Relaxed structures: Hf3TiS8

In Hf3TiS8, one Hf atom in 6 (site 2 of 3) was replaced by Sn, Lu or Bi. All runs used one cell of 24 atoms, in which the atoms and the lattice relaxed.

Hf3TiS8 (P2), relaxed in r2SCAN:
{"group": "P2", "cell": {"a": 5.679, "b": 7.168, "c": 6.284, "beta": 90.21}, "sites": [["Hf", "1b", 0, 0.119, 0.5], ["Hf", "1c", 0.5, 0.3836, 0], ["Hf", "1d", 0.5, 0.6266, 0.5], ["S", "2e", 0.239, 0.8764, 0.6858], ["S", "2e", 0.2438, 0.1123, 0.1676], ["S", "2e", 0.2505, 0.6238, 0.1705], ["S", "2e", 0.2539, 0.3788, 0.6707], ["Ti", "1a", 0, 0.8883, 0]]}

Hf3TiS8 (P2), relaxed in PBEsol:
{"group": "P2", "cell": {"a": 5.587, "b": 7.125, "c": 6.209, "beta": 90.22}, "sites": [["Hf", "1b", 0, 0.1146, 0.5], ["Hf", "1c", 0.5, 0.3853, 0], ["Hf", "1d", 0.5, 0.6235, 0.5], ["S", "2e", 0.2448, 0.6252, 0.1703], ["S", "2e", 0.2456, 0.8763, 0.6881], ["S", "2e", 0.247, 0.3796, 0.6715], ["S", "2e", 0.2493, 0.1124, 0.1678], ["Ti", "1a", 0, 0.8894, 0]]}

Sn substituting for Hf (site 2 of 3) in Hf3TiS8 (P2), 1 in 6, relaxed in r2SCAN:
24
Lattice="-5.6344 0 -6.2838 5.7247 0 -6.2936 -5.6795 -7.1686 0.0049" pbc="T T T"
S -4.211 -6.365 -11.521
S -1.3 -0.816 -10.628
Hf -5.582 -6.302 -9.426
Sn -2.772 -2.621 -9.431
S -4.19 -4.445 -8.341
S 1.425 -0.887 -8.27
S -4.244 -0.816 -8.234
S -7.002 -6.386 -7.353
S -1.333 -6.365 -7.34
S -1.354 -2.724 -7.32
Hf -8.447 -4.46 -6.321
Ti 0.045 -0.86 -6.289
Ti -5.634 -0.819 -6.284
Hf -2.822 -4.46 -6.247
S 1.445 -2.724 -5.257
S -4.267 -6.386 -5.215
S -4.23 -2.706 -5.211
S -1.335 -0.887 -4.308
S -7.079 -4.445 -4.227
S -1.414 -4.441 -4.215
Hf -5.687 -6.302 -3.142
Hf -2.817 -2.658 -3.142
S -4.22 -4.441 -2.069
S -1.404 -2.706 -1.073

Sn substituting for Hf (site 2 of 3) in Hf3TiS8 (P2), 1 in 6, relaxed in PBEsol:
24
Lattice="-5.545 0 -6.2162 5.6401 0 -6.2315 -5.5925 -7.1226 0.0076" pbc="T T T"
S -4.106 -6.322 -11.401
S -1.318 -0.789 -10.543
Hf -5.482 -6.295 -9.328
Sn -2.725 -2.617 -9.332
S -4.168 -4.408 -8.236
S 1.446 -0.885 -8.169
S -4.132 -0.789 -8.121
S -6.916 -6.348 -7.284
S -1.344 -6.322 -7.263
S -1.292 -2.708 -7.223
Hf -8.314 -4.42 -6.256
Hf -2.776 -4.42 -6.177
Ti -5.545 -0.807 -6.216
Ti 0.048 -0.846 -6.224
S -4.197 -2.681 -5.153
S 1.387 -2.708 -5.225
S -4.174 -6.348 -5.149
S -1.351 -0.885 -4.279
S -6.922 -4.408 -4.196
S -1.355 -4.411 -4.173
Hf -5.608 -6.295 -3.104
Hf -2.772 -2.666 -3.108
S -4.19 -4.411 -2.044
S -1.348 -2.681 -1.064

Lu substituting for Hf (site 2 of 3) in Hf3TiS8 (P2), 1 in 6, relaxed in r2SCAN:
24
Lattice="-5.6584 0 -6.3185 5.7724 0 -6.3492 -5.7154 -7.176 0.0154" pbc="T T T"
S -4.22 -6.319 -11.582
S -1.205 -0.838 -10.724
Hf -5.608 -6.294 -9.456
Lu -2.772 -2.581 -9.493
S -4.201 -4.493 -8.37
S 1.416 -0.925 -8.341
S -4.34 -0.838 -8.263
S -7.032 -6.404 -7.39
S -1.325 -6.319 -7.404
S -1.354 -2.723 -7.275
Hf -8.482 -4.465 -6.331
Hf -2.835 -4.465 -6.305
Ti 0.057 -0.903 -6.334
Ti -5.658 -0.727 -6.318
S 1.468 -2.723 -5.392
S -4.217 -2.677 -5.251
S -4.285 -6.404 -5.247
S -7.116 -4.493 -4.267
S -1.302 -0.925 -4.326
S -1.445 -4.479 -4.21
Hf -5.709 -6.294 -3.181
Hf -2.829 -2.669 -3.159
S -4.214 -4.479 -2.108
S -1.442 -2.677 -1.068

Lu substituting for Hf (site 2 of 3) in Hf3TiS8 (P2), 1 in 6, relaxed in PBEsol:
24
Lattice="-5.5312 0 -6.2498 5.6514 0 -6.2881 -5.5913 -7.1421 0.0191" pbc="T T T"
S -4.081 -6.299 -11.454
S -1.234 -0.818 -10.636
Hf -5.475 -6.301 -9.362
Lu -2.706 -2.597 -9.394
S -4.162 -4.45 -8.269
S 1.437 -0.915 -8.235
S -4.177 -0.818 -8.152
S -6.909 -6.375 -7.316
S -1.33 -6.299 -7.334
S -1.284 -2.717 -7.203
Hf -8.293 -4.433 -6.26
Ti 0.06 -0.878 -6.269
Hf -2.77 -4.433 -6.24
Ti -5.531 -0.735 -6.25
S 1.404 -2.717 -5.335
S -4.153 -6.375 -5.184
S -4.166 -2.657 -5.191
S -1.317 -0.915 -4.303
S -6.901 -4.45 -4.231
S -1.363 -4.443 -4.176
Hf -5.588 -6.301 -3.138
Hf -2.766 -2.68 -3.125
S -4.168 -4.443 -2.073
S -1.365 -2.657 -1.059

Bi substituting for Hf (site 2 of 3) in Hf3TiS8 (P2), 1 in 6, relaxed in r2SCAN:
24
Lattice="-5.6368 0 -6.3298 5.7955 0 -6.4005 -5.7162 -7.2089 0.0353" pbc="T T T"
S -4.175 -6.332 -11.619
S -1.208 -0.745 -10.828
Hf -5.567 -6.34 -9.516
Bi -2.739 -2.665 -9.53
S 1.45 -0.909 -8.387
S -4.228 -4.53 -8.324
S -4.27 -0.745 -8.233
S -7.01 -6.46 -7.423
S -1.303 -6.332 -7.441
S -1.257 -2.809 -7.246
Hf -8.438 -4.49 -6.4
Ti 0.079 -0.901 -6.365
Hf -2.836 -4.49 -6.26
Ti -5.637 -0.729 -6.33
S 1.416 -2.809 -5.485
S -4.209 -2.693 -5.253
S -4.264 -6.46 -5.237
S -7.046 -4.53 -4.336
S -1.292 -0.909 -4.343
S -1.443 -4.479 -4.198
Hf -2.818 -2.639 -3.165
Hf -5.706 -6.34 -3.144
S -4.194 -4.479 -2.132
S -1.427 -2.693 -1.077

Bi substituting for Hf (site 2 of 3) in Hf3TiS8 (P2), 1 in 6, relaxed in PBEsol:
24
Lattice="-5.5291 0 -6.2635 5.6838 0 -6.3325 -5.6064 -7.163 0.0345" pbc="T T T"
S -4.06 -6.301 -11.496
S -1.259 -0.713 -10.738
Hf -5.458 -6.332 -9.428
Bi -2.687 -2.676 -9.43
S 1.461 -0.901 -8.28
S -4.219 -4.493 -8.203
S -4.116 -0.713 -8.122
S -1.315 -6.301 -7.364
S -6.905 -6.418 -7.349
S -1.2 -2.792 -7.156
Hf -8.284 -4.453 -6.325
Ti 0.077 -0.871 -6.298
Ti -5.529 -0.753 -6.263
Hf -2.775 -4.453 -6.202
S 1.355 -2.792 -5.44
S -4.153 -6.418 -5.177
S -4.168 -2.661 -5.199
S -6.839 -4.493 -4.324
S -1.306 -0.901 -4.316
S -1.378 -4.443 -4.153
Hf -5.6 -6.332 -3.099
Hf -2.765 -2.642 -3.132
S -4.151 -4.443 -2.111
S -1.361 -2.661 -1.065
